Trigonal TiTaN2 from first principles

This crystal was modelled from TiWN2 (P3m1; itself made from WN by substitution) by replacing W by Ta.

We optimised the atoms and lattice with plane-wave PBEsol in VASP, keeping the symmetry. For comparison we relaxed it with the machine-learned potential SevenNet-l3i5.

Computing times, on virtual CPUs of a shared server
Method | k-points | One run
PBEsol (VASP) | 14×14×6 | not given
r2SCAN (GPAW) | 14×14×6 | 2.8 min on 8 CPUs
SevenNet-l3i5 | n/a | under 1 s on 1 CPU
One run is the wall time to compute the 4-atom cell from scratch, at fixed geometry with those k-points, plus any analysis of its bands, orbitals and charges, which differs between methods.

A machine-learned potential finds that this structure, once disturbed, distorts and gains at least 11 meV per atom. The density of states is a broadened average over interpolated bands, and can be 20% or more from the value at the Fermi level itself. The Fermi velocity is from interpolated bands, which at times puts it 10 to 20% too low.

The crystal is trigonal, P3m1 (No. 156), with a = 3.160 Å, c = 5.703 Å. Its sites are N 1b (1/3, 2/3, 0.030), 1c (2/3, 1/3, 0.499); Ti 1b (1/3, 2/3, 0.371); Ta 1c (2/3, 1/3, 0.850).

Property | Method and value
Formation energy (eV/atom) | PBEsol gives −1.173, SevenNet-l3i5 gives −1.144
Volume per atom (Å³) | PBEsol gives 12.33, SevenNet-l3i5 gives 12.68
Bulk modulus (GPa) | SevenNet-l3i5 gives 218
Density of states at E_F (states/eV per atom) | PBEsol gives 0.71
Mean Fermi velocity (10⁵ m/s) | PBEsol gives 2.8

It has no band gap in PBEsol, and the states at the Fermi level are mainly Ti d and Ta d.

At 0 K, SevenNet-l3i5 finds it unstable, with imaginary vibration in a supercell of 16 atoms (down to 61i cm⁻¹).